Relaxed structures: SiC

The amount of O in SiC was varied, by putting it in place of one C atom (site 3 of 4) in cells of 64 and 16 atoms. In each cell the atoms and the lattice relaxed.

O substituting for C (site 3 of 4) in SiC (P63mc), 3.12% O, spin-polarized, relaxed in r2SCAN:
{"group": "P3m1", "cell": {"a": 6.167, "c": 20.148}, "sites": [["C", "1a", 0, 0, 0.2181], ["C", "1a", 0, 0, 0.8442], ["C", "1b", "1/3", "2/3", 0.0939], ["C", "1b", "1/3", "2/3", 0.5932], ["C", "1c", "2/3", "1/3", 0.3439], ["C", "1c", "2/3", "1/3", 0.7191], ["C", "1c", "2/3", "1/3", 0.969], ["C", "3d", 0.0001, 0.5001, 0.8444], ["C", "3d", 0.0002, 0.5001, 0.2188], ["C", "3d", 0.0104, 0.5052, 0.4661], ["C", "3d", 0.1653, 0.3307, 0.344], ["C", "3d", 0.1666, 0.3333, 0.969], ["C", "3d", 0.1669, 0.3339, 0.7189], ["C", "3d", 0.3295, 0.1648, 0.5955], ["C", "3d", 0.3335, 0.1668, 0.0938], ["O", "1a", 0, 0, 0.4614], ["Si", "1a", 0, 0, 0.1246], ["Si", "1a", 0, 0, 0.3766], ["Si", "1a", 0, 0, 0.7501], ["Si", "1b", "1/3", "2/3", 0], ["Si", "1b", "1/3", "2/3", 0.4992], ["Si", "1c", "2/3", "1/3", 0.2498], ["Si", "1c", "2/3", "1/3", 0.6243], ["Si", "1c", "2/3", "1/3", 0.8752], ["Si", "3d", 0.0001, 0.5, 0.1249], ["Si", "3d", 0.0016, 0.5008, 0.3738], ["Si", "3d", 0.166, 0.332, 0.2499], ["Si", "3d", 0.1665, 0.333, 0.6255], ["Si", "3d", 0.1667, 0.3334, 0.8752], ["Si", "3d", 0.3335, 0.1667, 0], ["Si", "3d", 0.3957, 0.1978, 0.5051], ["Si", "3d", 0.5003, 0.0006, 0.7503]]}

O substituting for C (site 3 of 4) in SiC (P63mc), 3.12% O, spin-polarized, relaxed in PBEsol:
{"group": "P3m1", "cell": {"a": 6.163, "c": 20.121}, "sites": [["C", "1a", 0, 0, 0.2186], ["C", "1a", 0, 0, 0.8442], ["C", "1b", "1/3", "2/3", 0.0941], ["C", "1b", "1/3", "2/3", 0.5934], ["C", "1c", "2/3", "1/3", 0.344], ["C", "1c", "2/3", "1/3", 0.7187], ["C", "1c", "2/3", "1/3", 0.9691], ["C", "3d", 0.0001, 0.5, 0.8442], ["C", "3d", 0.0002, 0.5001, 0.2192], ["C", "3d", 0.0055, 0.5028, 0.4672], ["C", "3d", 0.1657, 0.3315, 0.3447], ["C", "3d", 0.1667, 0.3333, 0.9691], ["C", "3d", 0.1667, 0.3335, 0.7187], ["C", "3d", 0.3306, 0.1653, 0.5942], ["C", "3d", 0.3335, 0.1667, 0.0941], ["O", "1a", 0, 0, 0.4647], ["Si", "1a", 0, 0, 0.1244], ["Si", "1a", 0, 0, 0.3738], ["Si", "1a", 0, 0, 0.7503], ["Si", "1b", "1/3", "2/3", 0.0002], ["Si", "1b", "1/3", "2/3", 0.5001], ["Si", "1c", "2/3", "1/3", 0.2495], ["Si", "1c", "2/3", "1/3", 0.6248], ["Si", "1c", "2/3", "1/3", 0.8754], ["Si", "3d", 0, 0.5, 0.1247], ["Si", "3d", 0.0002, 0.5001, 0.374], ["Si", "3d", 0.1662, 0.3325, 0.2495], ["Si", "3d", 0.1667, 0.3334, 0.8755], ["Si", "3d", 0.167, 0.334, 0.6256], ["Si", "3d", 0.3334, 0.1667, 0.0002], ["Si", "3d", 0.3692, 0.1846, 0.5031], ["Si", "3d", 0.5002, 0.0004, 0.7503]]}

O substituting for C (site 3 of 4) in SiC (P63mc), 12.5% O, relaxed in r2SCAN:
16
Lattice="3.113 0 0 -1.5565 2.6959 0 0 0 19.8025" pbc="T T T"
Si 0 0 0
C 0 0 1.887
Si 0 1.797 2.51
C 0 1.797 4.397
Si 1.557 0.899 5.025
C 1.557 0.899 6.923
Si 0 1.797 7.526
O 0 1.797 9.522
Si 0 0 9.752
C 0 0 11.635
Si 1.557 0.899 12.264
C 1.557 0.899 14.149
Si 0 1.797 14.778
C 0 1.797 16.67
Si 1.557 0.899 17.292
C 1.557 0.899 19.179

O substituting for C (site 3 of 4) in SiC (P63mc), 12.5% O, relaxed in PBEsol:
16
Lattice="3.1147 0 0 -1.5573 2.6974 0 0 0 19.8027" pbc="T T T"
Si 0 0 0.004
C 0 0 1.893
Si 0 1.798 2.505
C 0 1.798 4.401
Si 1.557 0.899 5.013
C 1.557 0.899 6.927
Si 0 1.798 7.499
O 0 1.798 9.442
Si 0 0 9.787
C 0 0 11.651
Si 1.557 0.899 12.277
C 1.557 0.899 14.158
Si 0 1.798 14.789
C 0 1.798 16.678
Si 1.557 0.899 17.301
C 1.557 0.899 19.186

O substituting for C (site 3 of 4) in SiC (P63mc), 12.5% O, relaxed in HSE06:
16
Lattice="3.1083 0 0 -1.5542 2.6919 0 0 0 19.7415" pbc="T T T"
Si 0 0 0.001
C 0 0 1.884
Si 0 1.795 2.505
C 0 1.795 4.39
Si 1.554 0.897 5.016
C 1.554 0.897 6.909
Si 0 1.795 7.509
O 0 1.795 9.494
Si 0 0 9.709
C 0 0 11.593
Si 1.554 0.897 12.221
C 1.554 0.897 14.102
Si 0 1.795 14.729
C 0 1.795 16.617
Si 1.554 0.897 17.237
C 1.554 0.897 19.12
